Relaxed structures: Ba2IrCuO6

In Ba2IrCuO6, one Cu atom in 4 was replaced by Co, Ni or Ag. All runs used one cell of 40 atoms, in which the atoms and the lattice relaxed.

Ba2IrCuO6 (Fm-3m), spin-polarized, relaxed in r2SCAN:
{"group": "Fm-3m", "cell": {"a": 8.066}, "sites": [["Ba", "8c", 0.25, 0.25, 0.25], ["Cu", "4a", 0, 0, 0], ["Ir", "4b", 0, 0, 0.5], ["O", "24e", 0, 0, 0.2586]]}

Ba2IrCuO6 (Fm-3m), spin-polarized, relaxed in PBEsol:
{"group": "Fm-3m", "cell": {"a": 8.024}, "sites": [["Ba", "8c", 0.25, 0.25, 0.25], ["Cu", "4a", 0, 0, 0], ["Ir", "4b", 0, 0, 0.5], ["O", "24e", 0, 0, 0.2588]]}

Co substituting for Cu in Ba2IrCuO6 (Fm-3m), 1 in 4, spin-polarized, relaxed in r2SCAN (doubtful: the run may have ended in a false, metastable or unconverged electronic or spin state):
{"group": "Pm-3m", "cell": {"a": 8.054}, "sites": [["Ba", "8g", 0.2509, 0.2509, 0.2509], ["Co", "1a", 0, 0, 0], ["Cu", "3c", 0, 0.5, 0.5], ["Ir", "1b", 0.5, 0.5, 0.5], ["Ir", "3d", 0, 0, 0.5], ["O", "6e", 0, 0, 0.2561], ["O", "6f", 0.2587, 0.5, 0.5], ["O", "12h", 0, 0.2421, 0.5]]}

Co substituting for Cu in Ba2IrCuO6 (Fm-3m), 1 in 4, spin-polarized, relaxed in PBEsol (doubtful):
{"group": "Pm-3m", "cell": {"a": 8.002}, "sites": [["Ba", "8g", 0.2509, 0.2509, 0.2509], ["Co", "1a", 0, 0, 0], ["Cu", "3c", 0, 0.5, 0.5], ["Ir", "1b", 0.5, 0.5, 0.5], ["Ir", "3d", 0, 0, 0.5], ["O", "6e", 0, 0, 0.2552], ["O", "6f", 0.2583, 0.5, 0.5], ["O", "12h", 0, 0.242, 0.5]]}

Ni substituting for Cu in Ba2IrCuO6 (Fm-3m), 1 in 4, spin-polarized, relaxed in r2SCAN:
{"group": "Pm-3m", "cell": {"a": 8.059}, "sites": [["Ba", "8g", 0.2502, 0.2502, 0.2502], ["Cu", "3c", 0, 0.5, 0.5], ["Ir", "1b", 0.5, 0.5, 0.5], ["Ir", "3d", 0, 0, 0.5], ["Ni", "1a", 0, 0, 0], ["O", "6e", 0, 0, 0.2582], ["O", "6f", 0.2586, 0.5, 0.5], ["O", "12h", 0, 0.2416, 0.5]]}

Ni substituting for Cu in Ba2IrCuO6 (Fm-3m), 1 in 4, spin-polarized, relaxed in PBEsol (doubtful):
{"group": "Pm-3m", "cell": {"a": 8.007}, "sites": [["Ba", "8g", 0.2502, 0.2502, 0.2502], ["Cu", "3c", 0, 0.5, 0.5], ["Ir", "1b", 0.5, 0.5, 0.5], ["Ir", "3d", 0, 0, 0.5], ["Ni", "1a", 0, 0, 0], ["O", "6e", 0, 0, 0.256], ["O", "6f", 0.2584, 0.5, 0.5], ["O", "12h", 0, 0.2416, 0.5]]}

Ag substituting for Cu in Ba2IrCuO6 (Fm-3m), 1 in 4, spin-polarized, relaxed in r2SCAN:
{"group": "Pm-3m", "cell": {"a": 8.133}, "sites": [["Ag", "1a", 0, 0, 0], ["Ba", "8g", 0.2516, 0.2516, 0.2516], ["Cu", "3c", 0, 0.5, 0.5], ["Ir", "1b", 0.5, 0.5, 0.5], ["Ir", "3d", 0, 0, 0.5], ["O", "6e", 0, 0, 0.2663], ["O", "6f", 0.2599, 0.5, 0.5], ["O", "12h", 0, 0.2414, 0.5]]}

Ag substituting for Cu in Ba2IrCuO6 (Fm-3m), 1 in 4, spin-polarized, relaxed in PBEsol (doubtful):
{"group": "Pm-3m", "cell": {"a": 8.087}, "sites": [["Ag", "1a", 0, 0, 0], ["Ba", "8g", 0.2521, 0.2521, 0.2521], ["Cu", "3c", 0, 0.5, 0.5], ["Ir", "1b", 0.5, 0.5, 0.5], ["Ir", "3d", 0, 0, 0.5], ["O", "6e", 0, 0, 0.266], ["O", "6f", 0.2599, 0.5, 0.5], ["O", "12h", 0, 0.2405, 0.5]]}
